Relaxed structures: Y3Ag2Si4

In Y3Ag2Si4, one Si atom in 12 (next to 2 Ag and 1 Si) was replaced by Al, Ge or Sb. All runs used one cell of 27 atoms, in which the atoms and the lattice relaxed.

Y3Ag2Si4 (C2/m), relaxed in PBEsol:
{"group": "C2/m", "cell": {"a": 10.6, "b": 4.199, "c": 8.161, "beta": 104.59}, "sites": [["Ag", "4i", 0.1187, 0.5, 0.284], ["Si", "4i", 0.0588, 0, 0.3958], ["Si", "4i", 0.2215, 0.5, 0.0505], ["Y", "2a", 0, 0, 0], ["Y", "4i", 0.1596, 0.5, 0.6745]]}

Y3Ag2Si4 (C2/m), relaxed in r2SCAN+rVV10+SOC:
{"group": "C2/m", "cell": {"a": 10.699, "b": 4.22, "c": 8.194, "beta": 103.7}, "sites": [["Ag", "4i", 0.1162, 0.5, 0.2818], ["Si", "4i", 0.0582, 0, 0.3954], ["Si", "4i", 0.2211, 0.5, 0.0492], ["Y", "2a", 0, 0, 0], ["Y", "4i", 0.1611, 0.5, 0.6734]]}

Y3Ag2Si4 (C2/m), relaxed in HSE06:
{"group": "C2/m", "cell": {"a": 10.714, "b": 4.241, "c": 8.211, "beta": 104.11}, "sites": [["Ag", "4i", 0.1183, 0.5, 0.2834], ["Si", "4i", 0.0583, 0, 0.3956], ["Si", "4i", 0.2208, 0.5, 0.0482], ["Y", "2a", 0, 0, 0], ["Y", "4i", 0.1598, 0.5, 0.6744]]}

Y3Ag2Si4 (C2/m), relaxed in HSE12:
{"group": "C2/m", "cell": {"a": 10.703, "b": 4.242, "c": 8.202, "beta": 104.15}, "sites": [["Ag", "4i", 0.1183, 0.5, 0.2834], ["Si", "4i", 0.0584, 0, 0.3957], ["Si", "4i", 0.2205, 0.5, 0.0476], ["Y", "2a", 0, 0, 0], ["Y", "4i", 0.1599, 0.5, 0.6744]]}

Al substituting for Si (next to 2 Ag and 1 Si) in Y3Ag2Si4 (C2/m), 1 in 12, relaxed in r2SCAN:
27
Lattice="2.0187 0 -8.006 5.383 -6.3642 0.0184 -5.383 -6.3642 -0.0184" pbc="T T T"
Si -1.071 -8.49 -7.621
Si 4.34 -6.364 -7.565
Si -1.071 -4.238 -7.621
Ag 2.697 -10.578 -5.777
Ag 2.697 -2.151 -5.777
Ag 2.713 -6.364 -5.736
Y -0.368 -10.584 -5.385
Y -0.34 -6.364 -5.429
Y -0.368 -2.144 -5.385
Si 1.849 -8.479 -4.826
Al -3.468 -6.364 -4.831
Si 1.849 -4.25 -4.826
Si 0.189 -8.484 -3.154
Si 0.189 -4.244 -3.154
Si 5.539 -6.364 -3.122
Y 2.363 -10.561 -2.579
Y 2.361 -6.364 -2.579
Y 2.363 -2.167 -2.579
Ag -0.8 -6.364 -2.373
Ag -0.712 -10.596 -2.262
Ag -0.712 -2.133 -2.262
Si 3.102 -8.489 -0.375
Si -2.266 -6.364 -0.404
Si 3.102 -4.239 -0.375
Y -5.363 -6.364 -0.055
Y 0.015 -8.455 -0.019
Y 0.015 -4.274 -0.019

Al substituting for Si (next to 2 Ag and 1 Si) in Y3Ag2Si4 (C2/m), 1 in 12, relaxed in PBEsol:
27
Lattice="2.1201 0 -7.923 5.2875 -6.3393 -0.0741 -5.2875 -6.3393 0.0741" pbc="T T T"
Si -0.92 -8.454 -7.484
Si 4.401 -6.339 -7.508
Si -0.92 -4.225 -7.484
Ag 2.793 -10.534 -5.707
Ag 2.793 -2.145 -5.707
Ag 2.832 -6.339 -5.637
Y -0.191 -6.339 -5.386
Y -0.228 -10.542 -5.313
Y -0.228 -2.136 -5.313
Si 1.919 -8.445 -4.767
Si 1.919 -4.233 -4.767
Al -3.251 -6.339 -4.633
Si 5.459 -6.339 -3.202
Si 0.209 -8.439 -3.129
Si 0.209 -4.239 -3.129
Y 2.316 -10.495 -2.557
Y 2.311 -6.339 -2.552
Y 2.316 -2.184 -2.557
Ag -0.856 -6.339 -2.428
Ag -0.709 -10.555 -2.252
Ag -0.709 -2.124 -2.252
Si 3.066 -8.456 -0.418
Si -2.216 -6.339 -0.388
Si 3.066 -4.223 -0.418
Y 0.017 -8.405 -0.024
Y -5.26 -6.339 0.036
Y 0.017 -4.273 -0.024

Al substituting for Si (next to 2 Ag and 1 Si) in Y3Ag2Si4 (C2/m), 1 in 12, relaxed in r2SCAN+rVV10+SOC:
27
Lattice="2.0261 0 -7.9824 5.3594 -6.3489 0.0074 -5.3594 -6.3489 -0.0074" pbc="T T T"
Si -1.05 -8.47 -7.591
Si -1.05 -4.228 -7.591
Si 4.338 -6.349 -7.545
Ag 2.699 -10.552 -5.762
Ag 2.699 -2.146 -5.762
Ag 2.714 -6.349 -5.721
Y -0.356 -10.56 -5.365
Y -0.328 -6.349 -5.411
Y -0.356 -2.138 -5.365
Si 1.853 -8.458 -4.811
Al -3.437 -6.349 -4.803
Si 1.853 -4.24 -4.811
Si 0.191 -8.463 -3.145
Si 5.52 -6.349 -3.124
Si 0.191 -4.235 -3.145
Y 2.357 -10.536 -2.575
Y 2.355 -6.349 -2.574
Y 2.357 -2.162 -2.575
Ag -0.798 -6.349 -2.369
Ag -0.708 -10.57 -2.255
Ag -0.708 -2.128 -2.255
Si 3.091 -8.468 -0.38
Si -2.255 -6.349 -0.401
Si 3.091 -4.23 -0.38
Y 0.016 -8.434 -0.02
Y -5.338 -6.349 -0.044
Y 0.016 -4.264 -0.02

Al substituting for Si (next to 2 Ag and 1 Si) in Y3Ag2Si4 (C2/m), 1 in 12, relaxed in HSE06:
27
Lattice="2.0644 0 -7.9874 5.3655 -6.3867 -0.0168 -5.3655 -6.3867 0.0168" pbc="T T T"
Si -1.017 -8.52 -7.586
Si 4.381 -6.387 -7.564
Si -1.017 -4.254 -7.586
Ag 2.75 -10.615 -5.755
Ag 2.75 -2.158 -5.755
Ag 2.775 -6.387 -5.706
Y -0.306 -10.621 -5.368
Y -0.276 -6.387 -5.422
Y -0.306 -2.152 -5.368
Si 1.881 -8.509 -4.813
Al -3.393 -6.387 -4.759
Si 1.881 -4.265 -4.813
Si 0.208 -8.511 -3.14
Si 5.536 -6.387 -3.15
Si 0.208 -4.262 -3.14
Y 2.34 -10.589 -2.569
Y 2.336 -6.387 -2.571
Y 2.34 -2.184 -2.569
Ag -0.85 -6.387 -2.42
Ag -0.73 -10.633 -2.273
Ag -0.73 -2.141 -2.273
Si 3.101 -8.522 -0.383
Si -2.252 -6.387 -0.387
Si 3.101 -4.252 -0.383
Y 0.018 -8.477 -0.024
Y -5.341 -6.387 -0.028
Y 0.018 -4.296 -0.024

Al substituting for Si (next to 2 Ag and 1 Si) in Y3Ag2Si4 (C2/m), 1 in 12, relaxed in HSE12:
27
Lattice="2.0578 0 -7.9794 5.3631 -6.3864 -0.013 -5.3631 -6.3864 0.013" pbc="T T T"
Si -1.022 -8.519 -7.582
Si 4.374 -6.386 -7.557
Si -1.022 -4.253 -7.582
Ag 2.742 -10.614 -5.75
Ag 2.742 -2.159 -5.75
Ag 2.763 -6.386 -5.706
Y -0.312 -10.624 -5.362
Y -0.283 -6.386 -5.415
Y -0.312 -2.148 -5.362
Si 1.877 -8.508 -4.809
Al -3.39 -6.386 -4.754
Si 1.877 -4.265 -4.809
Si 0.209 -8.511 -3.136
Si 5.532 -6.386 -3.14
Si 0.209 -4.261 -3.136
Y 2.339 -10.59 -2.567
Y 2.335 -6.386 -2.57
Y 2.339 -2.183 -2.567
Ag -0.854 -6.386 -2.422
Ag -0.73 -10.632 -2.269
Ag -0.73 -2.141 -2.269
Si 3.1 -8.522 -0.378
Si -2.251 -6.386 -0.386
Si 3.1 -4.251 -0.378
Y 0.018 -8.477 -0.026
Y -5.339 -6.386 -0.031
Y 0.018 -4.296 -0.026

Ge substituting for Si (next to 2 Ag and 1 Si) in Y3Ag2Si4 (C2/m), 1 in 12, relaxed in r2SCAN:
27
Lattice="1.9935 0 -7.9817 5.3753 -6.3615 0.0332 -5.3753 -6.3615 -0.0332" pbc="T T T"
Si -1.096 -8.483 -7.618
Si 4.274 -6.361 -7.573
Si -1.096 -4.24 -7.618
Ag 2.697 -10.557 -5.744
Ag 2.687 -6.361 -5.72
Ag 2.697 -2.166 -5.744
Y -0.386 -10.601 -5.385
Y -0.385 -6.361 -5.396
Y -0.386 -2.122 -5.385
Si 1.821 -8.473 -4.819
Ge -3.531 -6.361 -4.847
Si 1.821 -4.25 -4.819
Si 0.158 -8.48 -3.159
Si 0.158 -4.243 -3.159
Si 5.506 -6.361 -3.098
Y 2.377 -10.591 -2.591
Y 2.376 -6.361 -2.59
Y 2.377 -2.132 -2.591
Ag -0.69 -10.595 -2.252
Ag -0.698 -6.361 -2.267
Ag -0.69 -2.128 -2.252
Si 3.1 -8.48 -0.367
Si -2.28 -6.361 -0.41
Si 3.1 -4.243 -0.367
Y 0.001 -8.472 -0.005
Y -5.37 -6.361 -0.033
Y 0.001 -4.251 -0.005

Ge substituting for Si (next to 2 Ag and 1 Si) in Y3Ag2Si4 (C2/m), 1 in 12, relaxed in PBEsol:
27
Lattice="2.0481 0 -7.91 5.3018 -6.318 -0.0222 -5.3018 -6.318 0.0222" pbc="T T T"
Si -1 -8.424 -7.508
Si 4.298 -6.318 -7.517
Si -1 -4.212 -7.508
Ag 2.741 -10.487 -5.687
Ag 2.735 -6.318 -5.662
Ag 2.741 -2.149 -5.687
Y -0.307 -10.527 -5.326
Y -0.307 -6.318 -5.339
Y -0.307 -2.109 -5.326
Si 1.853 -8.415 -4.779
Si 1.853 -4.221 -4.779
Ge -3.423 -6.318 -4.749
Si 0.181 -8.422 -3.128
Si 5.454 -6.318 -3.123
Si 0.181 -4.214 -3.128
Y 2.354 -10.517 -2.577
Y 2.351 -6.318 -2.575
Y 2.354 -2.119 -2.577
Ag -0.692 -6.318 -2.255
Ag -0.68 -10.523 -2.236
Ag -0.68 -2.113 -2.236
Si 3.059 -8.422 -0.405
Si -2.248 -6.318 -0.395
Si 3.059 -4.214 -0.405
Y 0.002 -8.413 -0.005
Y -5.297 -6.318 0.022
Y 0.002 -4.223 -0.005

Ge substituting for Si (next to 2 Ag and 1 Si) in Y3Ag2Si4 (C2/m), 1 in 12, relaxed in r2SCAN+rVV10+SOC:
27
Lattice="2.0007 0 -7.9554 5.3502 -6.3489 0.022 -5.3502 -6.3489 -0.022" pbc="T T T"
Y -3.345 -6.349 -7.976
Si -1.074 -8.466 -7.585
Si 4.271 -6.349 -7.552
Si -1.074 -4.232 -7.585
Ag 2.696 -10.537 -5.727
Ag 2.687 -6.349 -5.703
Ag 2.696 -2.161 -5.727
Y -0.374 -10.58 -5.362
Y -0.375 -6.349 -5.373
Y -0.374 -2.118 -5.362
Si 1.825 -8.456 -4.803
Ge -3.501 -6.349 -4.819
Si 1.825 -4.242 -4.803
Si 0.161 -8.464 -3.149
Si 5.484 -6.349 -3.1
Si 0.161 -4.234 -3.149
Y 2.373 -10.57 -2.588
Y 2.372 -6.349 -2.587
Y 2.373 -2.128 -2.588
Ag -0.691 -6.349 -2.258
Ag -0.682 -10.575 -2.242
Ag -0.682 -2.123 -2.242
Si 3.085 -8.463 -0.374
Si -2.27 -6.349 -0.406
Si 3.085 -4.235 -0.374
Y 0.001 -8.455 -0.005
Y 0.001 -4.243 -0.005

Ge substituting for Si (next to 2 Ag and 1 Si) in Y3Ag2Si4 (C2/m), 1 in 12, relaxed in HSE06:
27
Lattice="2.0326 0 -7.9642 5.359 -6.3824 0.0027 -5.359 -6.3824 -0.0027" pbc="T T T"
Si -1.049 -8.511 -7.591
Si 4.305 -6.382 -7.576
Si -1.049 -4.254 -7.591
Ag 2.739 -10.594 -5.725
Ag 2.733 -6.382 -5.7
Ag 2.739 -2.17 -5.725
Y -0.34 -10.634 -5.37
Y -0.338 -6.382 -5.382
Y -0.34 -2.131 -5.37
Si 1.847 -8.501 -4.809
Ge -3.486 -6.382 -4.806
Si 1.847 -4.264 -4.809
Si 0.173 -8.508 -3.151
Si 0.173 -4.256 -3.151
Si 5.504 -6.382 -3.122
Y 2.37 -10.624 -2.587
Y 2.369 -6.382 -2.586
Y 2.37 -2.14 -2.587
Ag -0.695 -10.63 -2.253
Ag -0.707 -6.382 -2.272
Ag -0.695 -2.135 -2.253
Si 3.093 -8.508 -0.376
Si -2.271 -6.382 -0.389
Si 3.093 -4.257 -0.376
Y 0.002 -8.499 -0.005
Y -5.353 -6.382 -0.005
Y 0.002 -4.266 -0.005

Ge substituting for Si (next to 2 Ag and 1 Si) in Y3Ag2Si4 (C2/m), 1 in 12, relaxed in HSE12:
27
Lattice="2.0319 0 -7.9554 5.3542 -6.3828 0.002 -5.3542 -6.3828 -0.002" pbc="T T T"
Si -1.05 -8.512 -7.586
Si 4.3 -6.383 -7.573
Si -1.05 -4.254 -7.586
Ag 2.737 -10.596 -5.719
Ag 2.731 -6.383 -5.695
Ag 2.737 -2.169 -5.719
Y -0.34 -10.635 -5.363
Y -0.338 -6.383 -5.375
Y -0.34 -2.131 -5.363
Si 1.847 -8.502 -4.803
Ge -3.48 -6.383 -4.8
Si 1.847 -4.264 -4.803
Si 0.172 -8.509 -3.149
Si 5.499 -6.383 -3.121
Si 0.172 -4.256 -3.149
Y 2.369 -10.625 -2.585
Y 2.368 -6.383 -2.584
Y 2.369 -2.14 -2.585
Ag -0.694 -10.631 -2.25
Ag -0.706 -6.383 -2.269
Ag -0.694 -2.134 -2.25
Si 3.092 -8.508 -0.372
Si -2.267 -6.383 -0.383
Si 3.092 -4.257 -0.372
Y 0.002 -8.5 -0.005
Y -5.349 -6.383 -0.005
Y 0.002 -4.265 -0.005

Sb substituting for Si (next to 2 Ag and 1 Si) in Y3Ag2Si4 (C2/m), 1 in 12, relaxed in r2SCAN:
27
Lattice="2.0252 0 -8.0134 5.3991 -6.4109 0.0181 -5.3991 -6.4109 -0.0181" pbc="T T T"
Si -1.055 -8.549 -7.659
Si -1.055 -4.273 -7.659
Si 4.321 -6.411 -7.603
Ag 2.731 -10.545 -5.838
Ag 2.731 -2.277 -5.838
Ag 2.755 -6.411 -5.723
Y -0.313 -6.411 -5.453
Y -0.392 -10.642 -5.391
Y -0.392 -2.179 -5.391
Si 1.837 -8.518 -4.826
Sb -3.502 -6.411 -4.837
Si 1.837 -4.304 -4.826
Si 0.151 -8.536 -3.177
Si 0.151 -4.285 -3.177
Si 5.416 -6.411 -3.052
Y 2.391 -10.605 -2.573
Y 2.37 -6.411 -2.585
Y 2.391 -2.217 -2.573
Ag -0.721 -6.411 -2.3
Ag -0.681 -10.653 -2.236
Ag -0.681 -2.169 -2.236
Si 3.131 -8.538 -0.354
Si -2.29 -6.411 -0.423
Si 3.131 -4.283 -0.354
Y -5.369 -6.411 -0.057
Y 0.006 -8.504 -0.019
Y 0.006 -4.318 -0.019

Sb substituting for Si (next to 2 Ag and 1 Si) in Y3Ag2Si4 (C2/m), 1 in 12, relaxed in PBEsol:
27
Lattice="2.0774 0 -7.9365 5.3209 -6.37 -0.037 -5.3209 -6.37 0.037" pbc="T T T"
Si -0.957 -8.493 -7.546
Si 4.344 -6.37 -7.539
Si -0.957 -4.247 -7.546
Ag 2.766 -10.484 -5.782
Ag 2.766 -2.256 -5.782
Ag 2.805 -6.37 -5.651
Y -0.241 -6.37 -5.394
Y -0.314 -10.575 -5.327
Y -0.314 -2.165 -5.327
Si 1.868 -8.465 -4.783
Si 1.868 -4.275 -4.783
Sb -3.388 -6.37 -4.73
Si 0.173 -8.481 -3.143
Si 5.349 -6.37 -3.091
Si 0.173 -4.259 -3.143
Y 2.366 -10.538 -2.565
Y 2.343 -6.37 -2.565
Y 2.366 -2.202 -2.565
Ag -0.715 -6.37 -2.288
Ag -0.668 -10.585 -2.215
Ag -0.668 -2.155 -2.215
Si 3.088 -8.485 -0.388
Si -2.261 -6.37 -0.412
Si 3.088 -4.255 -0.388
Y 0.009 -8.444 -0.018
Y -5.294 -6.37 0.002
Y 0.009 -4.295 -0.018

Sb substituting for Si (next to 2 Ag and 1 Si) in Y3Ag2Si4 (C2/m), 1 in 12, relaxed in r2SCAN+rVV10+SOC:
27
Lattice="2.0345 0 -7.9872 5.3748 -6.3946 0.0056 -5.3748 -6.3946 -0.0056" pbc="T T T"
Si -1.033 -8.527 -7.626
Si 4.322 -6.395 -7.579
Si -1.033 -4.262 -7.626
Ag 2.734 -10.521 -5.82
Ag 2.734 -2.269 -5.82
Ag 2.761 -6.395 -5.701
Y -0.377 -10.617 -5.368
Y -0.3 -6.395 -5.432
Y -0.377 -2.173 -5.368
Si 1.841 -8.497 -4.812
Sb -3.471 -6.395 -4.809
Si 1.841 -4.292 -4.812
Si 0.156 -8.514 -3.166
Si 0.156 -4.275 -3.166
Si 5.395 -6.395 -3.059
Y 2.386 -10.578 -2.571
Y 2.364 -6.395 -2.579
Y 2.386 -2.211 -2.571
Ag -0.717 -6.395 -2.293
Ag -0.674 -10.626 -2.227
Ag -0.674 -2.163 -2.227
Si 3.118 -8.517 -0.36
Si -2.281 -6.395 -0.42
Si 3.118 -4.272 -0.36
Y 0.007 -8.481 -0.018
Y -5.346 -6.395 -0.043
Y 0.007 -4.308 -0.018

Sb substituting for Si (next to 2 Ag and 1 Si) in Y3Ag2Si4 (C2/m), 1 in 12, relaxed in HSE06:
27
Lattice="2.0686 0 -7.9955 5.3816 -6.4267 -0.0156 -5.3816 -6.4267 0.0156" pbc="T T T"
Si -1.008 -8.571 -7.632
Si 4.351 -6.427 -7.604
Si -1.008 -4.282 -7.632
Ag 2.775 -10.581 -5.818
Ag 2.775 -2.272 -5.818
Ag 2.811 -6.427 -5.692
Y -0.344 -10.665 -5.373
Y -0.266 -6.427 -5.438
Y -0.344 -2.188 -5.373
Si 1.865 -8.542 -4.817
Sb -3.458 -6.427 -4.794
Si 1.865 -4.311 -4.817
Si 0.169 -8.558 -3.168
Si 0.169 -4.296 -3.168
Si 5.416 -6.427 -3.087
Y 2.386 -10.631 -2.576
Y 2.364 -6.427 -2.58
Y 2.386 -2.222 -2.576
Ag -0.731 -6.427 -2.308
Ag -0.685 -10.681 -2.236
Ag -0.685 -2.173 -2.236
Si 3.127 -8.559 -0.361
Si -2.277 -6.427 -0.402
Si 3.127 -4.295 -0.361
Y 0.006 -8.521 -0.018
Y -5.351 -6.427 -0.026
Y 0.006 -4.332 -0.018

Sb substituting for Si (next to 2 Ag and 1 Si) in Y3Ag2Si4 (C2/m), 1 in 12, relaxed in HSE12:
27
Lattice="2.0724 0 -7.9876 5.3774 -6.424 -0.0192 -5.3774 -6.424 0.0192" pbc="T T T"
Si -1.005 -8.569 -7.626
Si 4.35 -6.424 -7.601
Si -1.005 -4.279 -7.626
Ag 2.777 -10.579 -5.812
Ag 2.777 -2.269 -5.812
Ag 2.816 -6.424 -5.684
Y -0.34 -10.659 -5.367
Y -0.261 -6.424 -5.432
Y -0.34 -2.189 -5.367
Si 1.868 -8.54 -4.812
Sb -3.453 -6.424 -4.787
Si 1.868 -4.308 -4.812
Si 0.17 -8.554 -3.165
Si 0.17 -4.294 -3.165
Si 5.415 -6.424 -3.091
Y 2.386 -10.627 -2.574
Y 2.364 -6.424 -2.578
Y 2.386 -2.221 -2.574
Ag -0.732 -6.424 -2.307
Ag -0.685 -10.677 -2.235
Ag -0.685 -2.171 -2.235
Si 3.128 -8.555 -0.359
Si -2.273 -6.424 -0.397
Si 3.128 -4.293 -0.359
Y 0.006 -8.517 -0.018
Y -5.346 -6.424 -0.024
Y 0.006 -4.331 -0.018
